Computed properties of CoAl2Si2 (C2/m)

The starting structure is a calculated one from the Alexandria database (agm002133677).

Method
r2SCAN: meta-GGA DFT (our DFT code), gave the structure
PBEsol: plane-wave DFT (our DFT code), relaxed for itself
PET-OMat-S: machine-learned potential, relaxed for itself

Computing times, on virtual CPUs of a shared AMD EPYC server
Method | k-points | One run
r2SCAN (our DFT code) | 9×9×4 | 63 s on 1 CPU
r2SCAN (VASP) | 9×9×4 | not given
PBEsol (our DFT code) | 9×9×4 | 48 s on 1 CPU
r2SCAN (our DFT code, second run) | 9×9×4 | 38 s on 1 CPU
HSE06 (our DFT code) | 9×9×4 | 54 s on 6 CPUs
HISS (our DFT code) | 9×9×4 | 49 s on 6 CPUs
PET-OMat-S | n/a | under 1 s on 1 CPU
One run is the wall time to compute the 10-atom cell from scratch, at fixed geometry with those k-points, plus any analysis of its bands, orbitals and charges, which differs between methods.

The properties listed below are for a state with no moment on Co. The density of states is a broadened average over interpolated bands, and can be 20% or more from the value at the Fermi level itself.

Structure
The crystal is monoclinic (C2/m). Its primitive cell in fractional coordinates:
a, b, c = 4.595, 4.595, 9.071 Å; α, β, γ = 95.62°, 95.62°, 47.09°
Al 0.0959 0.0959 0.6927
Al 0.9041 0.9041 0.3073
Al 0.4105 0.4105 0.843
Al 0.5895 0.5895 0.157
Si 0.2952 0.2952 0.0934
Si 0.7048 0.7048 0.9066
Si 0.3617 0.3617 0.5361
Si 0.6383 0.6383 0.4639
Co 0.1921 0.1921 0.3151
Co 0.8079 0.8079 0.6849

Properties
Formation energy (eV/atom): r2SCAN gives −0.215, PBEsol gives −0.333, PET-OMat-S gives −0.273
Volume per atom (Å³): r2SCAN gives 13.95, PBEsol gives 13.95, PET-OMat-S gives 14.25
Bulk modulus (GPa): PBEsol gives 132, PET-OMat-S gives 119
Density of states at E_F (states/eV per atom): r2SCAN gives 0.27, PBEsol gives 0.30
Shear modulus (GPa): PBEsol gives 62, PET-OMat-S gives 50
Debye temperature from elasticity (K): PBEsol gives 542, PET-OMat-S gives 487
Highest phonon at Γ (cm⁻¹): PBEsol gives 430, PET-OMat-S gives 420

It has no band gap in r2SCAN. It has none in HSE06 or HISS either.

Stability
At 0 K, PBEsol finds no imaginary vibration at the zone centre.